Relaxed structures: TiMoN2O2

Biaxial strain was applied to TiMoN2O2 in the (010) plane. Positive strain is tensile. Indices refer to the conventional cell of the ordered crystal (C2/m). The atoms and the rest of the lattice relaxed, so that the only stress is the imposed one.

TiMoN2O2 (C2/m), relaxed in PBE (SIESTA):
{"group": "C2/m", "cell": {"a": 12.879, "b": 3.754, "c": 6.674, "beta": 107.01}, "sites": [["Mo", "4i", 0.1802, 0.5, 0.7994], ["N", "4i", 0.0543, 0.5, 0.8561], ["N", "4i", 0.2394, 0, 0.8586], ["O", "4i", 0.1307, 0, 0.2115], ["O", "4i", 0.1433, 0.5, 0.5135], ["Ti", "4i", 0.1117, 0.5, 0.2122]]}

TiMoN2O2 (C2/m), -1% biaxial strain in the (010) plane, relaxed in PBEsol (VASP):
{"group": "C2/m", "cell": {"a": 12.563, "b": 3.746, "c": 6.527, "beta": 107.1}, "sites": [["Mo", "4i", 0.1831, 0.5, 0.7974], ["N", "4i", 0.0555, 0.5, 0.8562], ["N", "4i", 0.2377, 0, 0.8573], ["O", "4i", 0.1323, 0, 0.2086], ["O", "4i", 0.1433, 0.5, 0.5094], ["Ti", "4i", 0.1106, 0.5, 0.2049]]}

TiMoN2O2 (C2/m), -1% biaxial strain in the (010) plane, relaxed in PBE (SIESTA):
{"group": "C2/m", "cell": {"a": 12.752, "b": 3.776, "c": 6.608, "beta": 107.04}, "sites": [["Mo", "4i", 0.1816, 0.5, 0.799], ["N", "4i", 0.0544, 0.5, 0.8555], ["N", "4i", 0.2384, 0, 0.8578], ["O", "4i", 0.1303, 0, 0.2093], ["O", "4i", 0.144, 0.5, 0.5114], ["Ti", "4i", 0.1118, 0.5, 0.209]]}

TiMoN2O2 (C2/m), -0.5% biaxial strain in the (010) plane, relaxed in PBEsol (VASP):
{"group": "C2/m", "cell": {"a": 12.627, "b": 3.733, "c": 6.56, "beta": 107.1}, "sites": [["Mo", "4i", 0.1823, 0.5, 0.7976], ["N", "4i", 0.0554, 0.5, 0.857], ["N", "4i", 0.2381, 0, 0.8578], ["O", "4i", 0.133, 0, 0.2101], ["O", "4i", 0.1425, 0.5, 0.5105], ["Ti", "4i", 0.1106, 0.5, 0.2063]]}

TiMoN2O2 (C2/m), -0.5% biaxial strain in the (010) plane, relaxed in PBE (SIESTA):
{"group": "C2/m", "cell": {"a": 12.816, "b": 3.765, "c": 6.642, "beta": 107.04}, "sites": [["Mo", "4i", 0.1808, 0.5, 0.7991], ["N", "4i", 0.0543, 0.5, 0.8559], ["N", "4i", 0.2389, 0, 0.8583], ["O", "4i", 0.1306, 0, 0.2105], ["O", "4i", 0.1435, 0.5, 0.5124], ["Ti", "4i", 0.1118, 0.5, 0.2105]]}

TiMoN2O2 (C2/m), +0.5% biaxial strain in the (010) plane, relaxed in PBEsol (VASP):
{"group": "C2/m", "cell": {"a": 12.754, "b": 3.71, "c": 6.626, "beta": 107.1}, "sites": [["Mo", "4i", 0.1808, 0.5, 0.7978], ["N", "4i", 0.0554, 0.5, 0.8581], ["N", "4i", 0.239, 0, 0.8586], ["O", "4i", 0.134, 0, 0.2128], ["O", "4i", 0.1414, 0.5, 0.5125], ["Ti", "4i", 0.1106, 0.5, 0.2089]]}

TiMoN2O2 (C2/m), +0.5% biaxial strain in the (010) plane, relaxed in PBE (SIESTA):
{"group": "C2/m", "cell": {"a": 12.945, "b": 3.743, "c": 6.708, "beta": 107.04}, "sites": [["Mo", "4i", 0.1796, 0.5, 0.7998], ["N", "4i", 0.0542, 0.5, 0.8562], ["N", "4i", 0.2398, 0, 0.8589], ["O", "4i", 0.1308, 0, 0.2125], ["O", "4i", 0.1429, 0.5, 0.5147], ["Ti", "4i", 0.1116, 0.5, 0.2141]]}

TiMoN2O2 (C2/m), +1% biaxial strain in the (010) plane, relaxed in PBEsol (VASP):
{"group": "C2/m", "cell": {"a": 12.817, "b": 3.699, "c": 6.659, "beta": 107.1}, "sites": [["Mo", "4i", 0.1801, 0.5, 0.798], ["N", "4i", 0.0554, 0.5, 0.8586], ["N", "4i", 0.2394, 0, 0.8589], ["O", "4i", 0.1344, 0, 0.214], ["O", "4i", 0.1409, 0.5, 0.5136], ["Ti", "4i", 0.1105, 0.5, 0.2103]]}

TiMoN2O2 (C2/m), +1% biaxial strain in the (010) plane, relaxed in PBE (SIESTA):
{"group": "C2/m", "cell": {"a": 13.009, "b": 3.733, "c": 6.742, "beta": 107.04}, "sites": [["Mo", "4i", 0.179, 0.5, 0.8003], ["N", "4i", 0.0542, 0.5, 0.8561], ["N", "4i", 0.2402, 0, 0.8591], ["O", "4i", 0.1307, 0, 0.2133], ["O", "4i", 0.1427, 0.5, 0.5159], ["Ti", "4i", 0.1115, 0.5, 0.216]]}

TiMoN2O2 (C2/m), +1% biaxial strain in the (010) plane, other dimensions held, relaxed in PBEsol (VASP):
{"group": "C2/m", "cell": {"a": 12.817, "b": 3.722, "c": 6.659, "beta": 107.1}, "sites": [["Mo", "4i", 0.1806, 0.5, 0.7988], ["N", "4i", 0.0555, 0.5, 0.8578], ["N", "4i", 0.2394, 0, 0.8588], ["O", "4i", 0.1333, 0, 0.2128], ["O", "4i", 0.1422, 0.5, 0.514], ["Ti", "4i", 0.1111, 0.5, 0.211]]}

TiMoN2O2 (C2/m), +1% biaxial strain in the (010) plane, other dimensions held, relaxed in PBE (SIESTA):
{"group": "C2/m", "cell": {"a": 13.009, "b": 3.753, "c": 6.742, "beta": 107.04}, "sites": [["Mo", "4i", 0.1793, 0.5, 0.8008], ["N", "4i", 0.0543, 0.5, 0.8554], ["N", "4i", 0.2402, 0, 0.859], ["O", "4i", 0.1298, 0, 0.2126], ["O", "4i", 0.1437, 0.5, 0.5162], ["Ti", "4i", 0.1121, 0.5, 0.2164]]}
